Relaxed structures: ZrTiO4

Films of ZrTiO4 with (001) faces were cut to different thicknesses. Each has the bulk's composition, and bare surfaces. Indices refer to the conventional cell of the ordered crystal (P2/c). On the tetragonal axes of the simpler crystal in which Ti and Zr aren't told apart, (001) is of the type {001}. The in-plane lattice was held at the bulk's, and all atoms relaxed.

ZrTiO4 (P2/c), relaxed in PBE (VASP):
{"group": "P2/c", "cell": {"a": 5.52, "b": 5.536, "c": 5.834, "beta": 117.8}, "sites": [["O", "4g", 0.1937, 0.114, 0.6522], ["O", "4g", 0.2863, 0.3664, 0.338], ["Ti", "2e", 0, 0.1215, 0.25], ["Zr", "2f", 0.5, 0.368, 0.75]]}

The (001) surface of ZrTiO4 (P2/c), 5.2 Å film, relaxed in PBE (VASP):
12
Lattice="5.5199 0 0 0 5.5356 0 0 0 16.5902" pbc="T T F"
O 3.409 2.064 6.472
O 0.854 5.058 6.468
Zr 4.73 3.405 7.009
Ti 2.03 0.679 7.127
O 0.805 2.192 7.53
O 3.512 4.982 7.516
O 1.931 0.554 9.075
O 4.638 3.343 9.06
Ti 3.412 4.856 9.463
Zr 0.713 2.131 9.581
O 4.589 0.478 10.122
O 2.033 3.471 10.118

The (001) surface of ZrTiO4 (P2/c), 7.7 Å film, relaxed in PBE (VASP):
18
Lattice="5.5199 0 0 0 5.5356 0 0 0 19.1705" pbc="T T F"
O 3.423 2.065 6.495
O 0.883 5.01 6.489
Zr 4.764 3.423 7.006
Ti 2.07 0.663 7.119
O 0.774 2.122 7.485
O 3.52 4.964 7.555
O 2.017 0.546 9.098
O 4.687 3.404 9.081
Zr 0.642 2.03 9.585
Ti 3.402 4.825 9.585
O 4.786 0.546 10.073
O 2.117 3.404 10.09
O 3.283 4.964 11.615
O 0.51 2.122 11.686
Ti 4.733 0.663 12.052
Zr 2.039 3.423 12.164
O 3.38 2.065 12.675
O 0.401 5.01 12.682

The (001) surface of ZrTiO4 (P2/c), 10.3 Å film, relaxed in PBE (VASP):
24
Lattice="5.5199 0 0 0 5.5356 0 0 0 21.7509" pbc="T T F"
O 3.405 2.102 6.489
O 0.883 5.037 6.488
Zr 4.756 3.452 7.003
Ti 2.06 0.701 7.116
O 0.748 2.139 7.477
O 3.523 5.005 7.551
O 2.023 0.604 9.096
O 4.679 3.44 9.079
Zr 0.629 2.054 9.585
Ti 3.417 4.872 9.559
O 2.06 3.505 10.043
O 4.738 0.618 10.089
O 0.584 2.031 11.708
O 3.425 4.917 11.662
Ti 4.747 0.664 12.192
Zr 2.015 3.482 12.166
O 3.485 2.095 12.671
O 0.621 4.932 12.655
O 4.641 0.53 14.2
O 1.896 3.397 14.274
Ti 0.584 4.834 14.635
Zr 3.407 2.084 14.748
O 1.761 0.499 15.263
O 4.759 3.434 15.262
